Computed properties of Nb2CoIr5 (I4/mmm)

Nb2CoIr5 was built from NbIr3 (Pm-3m) by replacing 16.7% of the Ir by Co in an ordered pattern.

The geometry is from r2SCAN (our DFT code, 500 eV cutoff) under symmetry constraints. Single-point runs followed with RPA@r2SCAN (VASP). Values from the hybrid HSE06 (our DFT code) and PBEsol (our DFT code) follow a separate relaxation.

Computing times, on virtual CPUs of a shared AMD EPYC server
Method | k-points | One run
r2SCAN (our DFT code) | 10×10×10 | 75 s on 1 CPU
r2SCAN (VASP) | 10×10×10 | not given
PBEsol (our DFT code) | 10×10×10 | 42 s on 1 CPU
r2SCAN+rVV10 (our DFT code) | 10×10×10 | 54 s on 1 CPU
HSE06 (our DFT code) | 8×8×8 | 97 s on 8 CPUs
RPA@r2SCAN (VASP) | n/a | not given
One run is the wall time to compute the 8-atom cell from scratch, at fixed geometry with those k-points, plus any analysis of its bands, orbitals and charges, which differs between methods. The RPA's time for a cell covers about twenty starts of its program, on the primitive cell and several k-meshes, which count as one run.

The properties listed below are for a state with no moment on Co. The RPA's numerical error is about 5 meV per atom in a crystal with a clear gap and 15 in one without, or at times three times that, so it doesn't resolve smaller differences. Its formation energies count from magnetic elements whose own energies can be 0.1 to 0.2 eV per atom off. HSE06 tends to make a metal's bands too wide and its moments too large, so a GGA is often nearer to measurement. The density of states is a broadened average over interpolated bands, and can be 20% or more from the value at the Fermi level itself.

{"space_group": "I4/mmm (No. 139)", "abc_angstrom": [5.479, 5.479, 7.679], "angles": [90, 90, 90], "sites": [["Nb", "4c", 0, 0.5, 0], ["Co", "2b", 0, 0, 0.5], ["Ir", "2a", 0, 0, 0], ["Ir", "8f", 0.25, 0.25, 0.25]]}

At 0 K, PBEsol finds no imaginary vibration at the zone centre. Its r2SCAN energy of mixing from NbIr3 and NbCo3 in the Pm-3m structure is +10 meV/atom. In RPA@r2SCAN (VASP), at the r2SCAN geometry, this crystal's energy of mixing from NbIr3 and NbCo3 in the Pm-3m structure is −8.5 meV/atom.

Method | Formation energy (eV/atom) | Volume per atom (Å³) | Density of states within 0.4 eV of E_F (states/eV per atom)
r2SCAN | −0.552 | 14.41 | 0.47
HSE06 | −0.593 | 14.21 | 0.28
PBEsol | −0.538 | 14.21 | 0.54
RPA@r2SCAN | −0.575 | n/a | n/a

It has no band gap in r2SCAN, and the states at the Fermi level are mainly Ir d and Co d. It has none in HSE06 either.